Relaxed structures: Sc4Bi3Te

In Sc4Bi3Te, every Bi atom was replaced by Y, In or La. Each began in the structure of Sc4Bi3Te, and the atoms and the lattice relaxed within its symmetry.

Sc4Y3Te (Cmmm), unstable to distortion according to a learned potential, relaxed in r2SCAN (VASP):
{"group": "Cmmm", "cell": {"a": 10.932, "b": 12.421, "c": 3.515}, "sites": [["Sc", "4g", 0.2064, 0, 0], ["Sc", "4j", 0, 0.2223, 0.5], ["Te", "2d", 0, 0, 0.5], ["Y", "2c", 0, 0.5, 0.5], ["Y", "4e", 0.25, 0.25, 0]]}

Sc4In3Te (Cmmm), unstable to distortion according to a learned potential, relaxed in r2SCAN (VASP):
{"group": "Cmmm", "cell": {"a": 9.46, "b": 11.792, "c": 3.627}, "sites": [["In", "2c", 0, 0.5, 0.5], ["In", "4e", 0.25, 0.25, 0], ["Sc", "4g", 0.2393, 0, 0], ["Sc", "4j", 0, 0.2442, 0.5], ["Te", "2d", 0, 0, 0.5]]}

Sc4In3Te (Cmmm), held on the lattice of Sc4Bi3Te, relaxed in PBEsol (GPAW):
{"group": "Cmmm", "cell": {"a": 8.348, "b": 11.807, "c": 4.176}, "sites": [["In", "2c", 0, 0.5, 0.5], ["In", "4e", 0.25, 0.25, 0], ["Sc", "4g", 0.2382, 0, 0], ["Sc", "4j", 0, 0.2414, 0.5], ["Te", "2d", 0, 0, 0.5]]}

Sc4In3Te (Cmmm), held on the lattice of Sc4Bi3Te, relaxed in r2SCAN (VASP):
{"group": "Cmmm", "cell": {"a": 8.463, "b": 11.969, "c": 4.232}, "sites": [["In", "2c", 0, 0.5, 0.5], ["In", "4e", 0.25, 0.25, 0], ["Sc", "4g", 0.2402, 0, 0], ["Sc", "4j", 0, 0.2413, 0.5], ["Te", "2d", 0, 0, 0.5]]}
